Relaxed structures: LaCN2Cl

Biaxial strain was applied to LaCN2Cl in the (001) plane. Positive strain is tensile. The atoms and the rest of the lattice relaxed, so that the only stress is the imposed one.

LaCN2Cl (P21/m), +1.5% biaxial strain in the (001) plane, relaxed in PBEsol (VASP):
{"group": "P2_1/m", "cell": {"a": 5.388, "b": 4.045, "c": 7.374, "beta": 100.68}, "sites": [["C", "2e", 0.3471, 0.25, 0.3575], ["Cl", "2e", 0.2537, 0.75, 0.0436], ["La", "2e", 0.1777, 0.25, 0.7362], ["N", "2e", 0.1229, 0.25, 0.3801], ["N", "2e", 0.4323, 0.75, 0.6607]]}

LaCN2Cl (P21/m), +3% biaxial strain in the (001) plane, relaxed in PBEsol (VASP):
{"group": "P2_1/m", "cell": {"a": 5.467, "b": 4.104, "c": 7.289, "beta": 100.62}, "sites": [["C", "2e", 0.3469, 0.25, 0.3566], ["Cl", "2e", 0.2509, 0.75, 0.043], ["La", "2e", 0.179, 0.25, 0.7355], ["N", "2e", 0.1256, 0.25, 0.38], ["N", "2e", 0.4355, 0.75, 0.6621]]}

LaCN2Cl (P21/m), +4.5% biaxial strain in the (001) plane, relaxed in PBEsol (VASP):
{"group": "P2_1/m", "cell": {"a": 5.547, "b": 4.164, "c": 7.207, "beta": 100.52}, "sites": [["C", "2e", 0.347, 0.25, 0.356], ["Cl", "2e", 0.2479, 0.75, 0.0425], ["La", "2e", 0.1805, 0.25, 0.7352], ["N", "2e", 0.1286, 0.25, 0.3805], ["N", "2e", 0.4386, 0.75, 0.6636]]}

LaCN2Cl (P21/m), +4.5% biaxial strain in the (001) plane, other dimensions held, relaxed in PBEsol (VASP):
{"group": "P2_1/m", "cell": {"a": 5.547, "b": 4.164, "c": 7.476, "beta": 101.17}, "sites": [["C", "2e", 0.3447, 0.25, 0.3574], ["Cl", "2e", 0.2494, 0.75, 0.0365], ["La", "2e", 0.185, 0.25, 0.7328], ["N", "2e", 0.1278, 0.25, 0.3838], ["N", "2e", 0.4419, 0.75, 0.6641]]}
